Relaxed structures: In3Ga4P7

In In3Ga4P7, one Ga atom in 12 (site 4 of 4) was replaced by Al, Ge or Sn. All runs used one cell of 42 atoms, in which the atoms and the lattice relaxed.

Al substituting for Ga (site 4 of 4) in In3Ga4P7 (R3m), 1 in 12, relaxed in r2SCAN:
42
Lattice="-5.9851 3.4555 -0.0001 -0.0004 6.9104 -0.0001 1.9947 -1.1516 -22.9276" pbc="T T T"
P 0 0 -22.278
P -1.995 3.455 -22.278
P -3.991 6.911 -22.278
In -0.001 0 -19.725
In -1.996 3.456 -19.725
In -3.991 6.911 -19.725
P -1.996 1.152 -18.756
P -3.99 4.607 -18.756
P -0.001 4.607 -18.756
In -1.995 1.152 -16.221
In -3.99 4.607 -16.221
In 0 4.607 -16.221
P -3.99 2.304 -15.258
P 0 2.303 -15.256
P -1.995 5.759 -15.258
Ga -3.99 2.304 -12.905
Al 0 2.304 -12.907
Ga -1.996 5.759 -12.905
P -1.996 3.456 -12.168
P -3.99 6.911 -12.168
P -0.001 6.909 -12.168
Ga -1.998 3.457 -9.802
Ga -3.988 6.912 -9.803
Ga -0.001 6.908 -9.802
P -1.995 1.152 -9.06
P -3.991 4.608 -9.06
P 0 4.606 -9.06
Ga -1.995 1.152 -6.697
Ga -3.99 4.607 -6.697
Ga 0 4.607 -6.697
P -3.99 2.304 -5.956
P 0 2.303 -5.956
P -1.995 5.759 -5.956
In -3.99 2.304 -3.404
In 0 2.304 -3.404
In -1.995 5.759 -3.404
P 0 0 -2.441
P -1.995 3.455 -2.441
P -3.99 6.911 -2.441
Ga 0 0 -0.09
Ga -1.995 3.455 -0.09
Ga -3.99 6.911 -0.09

Al substituting for Ga (site 4 of 4) in In3Ga4P7 (R3m), 1 in 12, relaxed in PBEsol (doubtful: it relaxed to a cell whose proportions differ from the given one's by over 8%):
42
Lattice="-5.9649 3.4438 -0.0002 -0.0006 6.8866 -0.0001 1.9878 -1.1476 -22.8392" pbc="T T T"
P 0 0 -22.192
P -1.989 3.444 -22.192
P -3.977 6.887 -22.192
In -0.001 0.001 -19.651
In -1.989 3.444 -19.651
In -3.978 6.887 -19.651
P -1.989 1.148 -18.686
P -3.977 4.591 -18.686
P -0.001 4.592 -18.686
In -1.989 1.148 -16.163
In -3.977 4.591 -16.163
In -0.001 4.592 -16.163
P -3.977 2.296 -15.203
P 0 2.296 -15.203
P -1.989 5.739 -15.203
Ga -3.977 2.296 -12.855
Al -0.001 2.296 -12.855
Ga -1.989 5.739 -12.855
P -1.993 3.446 -12.123
P -3.973 6.889 -12.123
P -0.001 6.882 -12.123
Ga -1.991 3.445 -9.762
Ga -3.975 6.889 -9.762
Ga -0.001 6.884 -9.762
P -1.988 1.149 -9.024
P -3.978 4.592 -9.025
P -0.001 4.59 -9.024
Ga -1.988 1.148 -6.666
Ga -3.977 4.592 -6.666
Ga -0.001 4.591 -6.666
P -3.977 2.296 -5.931
P 0 2.296 -5.931
P -1.989 5.739 -5.931
In -3.977 2.296 -3.392
In 0 2.296 -3.391
In -1.989 5.739 -3.392
P 0 0 -2.432
P -1.989 3.444 -2.432
P -3.977 6.887 -2.432
Ga 0 0 -0.086
Ga -1.988 3.443 -0.086
Ga -3.977 6.887 -0.086

Ge substituting for Ga (site 4 of 4) in In3Ga4P7 (R3m), 1 in 12, relaxed in r2SCAN (doubtful: the k-mesh, or the interpolation on it, may be too coarse):
42
Lattice="-6.0129 3.4716 -0.0002 0.0005 6.944 -0.0001 2.0036 -1.1568 -22.8469" pbc="T T T"
P -2.006 3.473 -22.206
P -4.007 6.945 -22.206
P 0 6.943 -22.206
In -2.009 3.475 -19.659
In -4.005 6.946 -19.659
In 0 6.94 -19.659
P -1.999 1.161 -18.691
P -4.016 4.633 -18.69
P -0.001 4.623 -18.691
In -4.007 4.628 -16.16
In 0 4.632 -16.16
In -2.006 8.1 -16.16
P -4.009 2.315 -15.216
P -0.001 2.315 -15.163
P -2.004 5.787 -15.216
Ga -4.008 2.314 -12.877
Ga -2.004 5.786 -12.877
Ge 0 2.315 -12.8
P -2.042 3.493 -12.125
P 0 6.9 -12.126
P -3.971 6.966 -12.126
Ga 0 0 -9.739
Ga -2.004 3.472 -9.739
Ga -4.009 6.944 -9.739
P -2.004 1.158 -9.045
P -4.01 4.63 -9.045
P 0 4.629 -9.045
Ga -2.005 1.157 -6.671
Ga -4.009 4.629 -6.671
Ga 0 4.63 -6.671
P -4.009 2.315 -5.949
P 0 2.315 -5.949
P -2.004 5.787 -5.949
In -4.008 2.315 -3.394
In -0.001 2.315 -3.394
In -2.004 5.786 -3.394
P 0 0 -2.442
P -2.005 3.472 -2.44
P -4.008 6.944 -2.443
Ga 0 0 -0.089
Ga -2.004 3.472 -0.085
Ga -4.008 6.944 -0.089

Ge substituting for Ga (site 4 of 4) in In3Ga4P7 (R3m), 1 in 12, relaxed in PBEsol (doubtful: it relaxed to a cell whose proportions differ from the given one's by over 8%):
42
Lattice="-5.99 3.4584 -0.0003 0.0011 6.9186 -0.0002 1.9957 -1.1522 -22.7636" pbc="T T T"
P -1.999 3.461 -22.125
P -3.992 6.919 -22.126
P 0 6.917 -22.125
In -2.001 3.462 -19.589
In -3.99 6.921 -19.59
In 0 6.915 -19.59
P -1.992 1.157 -18.626
P -4.001 4.616 -18.625
P -0.001 4.606 -18.626
In -3.992 4.611 -16.105
In 0 4.615 -16.107
In -1.998 8.07 -16.107
P -3.994 2.306 -15.165
P -1.996 5.765 -15.165
P -0.002 2.307 -15.117
Ga -3.992 2.305 -12.83
Ge 0 2.306 -12.755
Ga -1.995 5.764 -12.83
P -2.032 3.479 -12.081
P -3.957 6.94 -12.082
P 0 6.877 -12.082
Ga 0 0.002 -9.701
Ga -1.995 3.458 -9.7
Ga -3.994 6.918 -9.701
P -1.997 1.153 -9.01
P -3.994 4.612 -9.01
P 0.001 4.613 -9.01
Ga -1.997 1.153 -6.64
Ga -3.993 4.612 -6.64
Ga 0.001 4.613 -6.64
P -3.994 2.306 -5.925
P 0 2.306 -5.925
P -1.996 5.765 -5.925
In -3.993 2.306 -3.383
In 0 2.307 -3.382
In -1.996 5.765 -3.383
P 0 0 -2.434
P -1.997 3.459 -2.431
P -3.993 6.918 -2.434
Ga 0 0 -0.085
Ga -1.996 3.459 -0.081
Ga -3.992 6.918 -0.085

Sn substituting for Ga (site 4 of 4) in In3Ga4P7 (R3m), 1 in 12, relaxed in r2SCAN (doubtful: the k-mesh, or the interpolation on it, may be too coarse):
42
Lattice="-6.0387 3.4864 -0.0003 0.0003 6.9734 -0.0002 2.0119 -1.1615 -22.8962" pbc="T T T"
P 0 0.001 -22.269
P -2.014 3.487 -22.269
P -4.027 6.973 -22.27
In -0.001 0.002 -19.721
In -2.013 3.487 -19.721
In -4.028 6.973 -19.722
P -4.026 4.649 -18.763
P -0.001 4.651 -18.764
P -2.015 8.135 -18.764
In -4.004 4.636 -16.231
In 0 4.675 -16.232
In -2.036 8.123 -16.232
P -4.026 2.324 -15.255
P -0.001 2.325 -15.328
P -2.013 5.811 -15.255
Ga -4.025 2.324 -12.906
Ga -2.013 5.811 -12.906
Sn 0 2.325 -12.792
P -2.163 3.573 -12.106
P 0 6.8 -12.106
P -3.876 7.061 -12.107
Ga -2.034 3.499 -9.72
Ga 0 6.95 -9.721
Ga -4.005 6.986 -9.721
P -1.999 1.171 -9.039
P 0 4.632 -9.039
P -4.041 4.658 -9.039
Ga -2.007 1.166 -6.663
Ga 0 4.642 -6.663
Ga -4.032 4.652 -6.664
P -4.026 2.325 -5.954
P -2.013 5.811 -5.954
P 0 2.325 -5.937
In -4.026 2.324 -3.397
In 0 2.324 -3.384
In -2.013 5.811 -3.397
P -2.015 3.488 -2.452
P -4.023 6.974 -2.451
P 0 6.971 -2.451
Ga -2.014 3.487 -0.097
Ga -4.024 6.974 -0.096
Ga 0.001 6.972 -0.096

Sn substituting for Ga (site 4 of 4) in In3Ga4P7 (R3m), 1 in 12, relaxed in PBEsol (doubtful: it relaxed to a cell whose proportions differ from the given one's by over 8%):
42
Lattice="-6.0161 3.4734 -0.0006 0.0005 6.9477 -0.0003 2.0036 -1.1568 -22.8066" pbc="T T T"
P -0.001 0.002 -22.183
P -2.008 3.475 -22.183
P -4.012 6.947 -22.184
In -0.002 0.003 -19.646
In -2.007 3.475 -19.646
In -4.013 6.948 -19.647
P -4.012 4.632 -18.692
P -0.002 4.635 -18.694
P -2.008 8.106 -18.694
In -3.991 4.62 -16.171
In 0 4.657 -16.173
In -2.027 8.093 -16.173
P -0.002 2.317 -15.272
P -4.011 2.316 -15.202
P -2.006 5.79 -15.202
Ga -4.01 2.316 -12.859
Ga -2.005 5.789 -12.859
Sn 0 2.316 -12.74
P -2.155 3.56 -12.056
P -0.001 6.775 -12.057
P -3.861 7.035 -12.057
Ga -2.025 3.485 -9.678
Ga -0.001 6.927 -9.679
Ga -3.993 6.959 -9.679
P -1.992 1.166 -9.002
P -4.026 4.64 -9.002
P 0 4.616 -9.002
Ga -2 1.162 -6.632
Ga -4.017 4.635 -6.632
Ga 0 4.626 -6.632
P -4.012 2.316 -5.931
P 0 2.316 -5.913
P -2.006 5.79 -5.931
In -4.011 2.316 -3.386
In 0 2.316 -3.372
In -2.005 5.79 -3.386
P -2.008 3.475 -2.443
P -4.008 6.949 -2.443
P 0 6.945 -2.442
Ga -2.006 3.474 -0.094
Ga -4.009 6.948 -0.093
Ga 0.001 6.946 -0.092
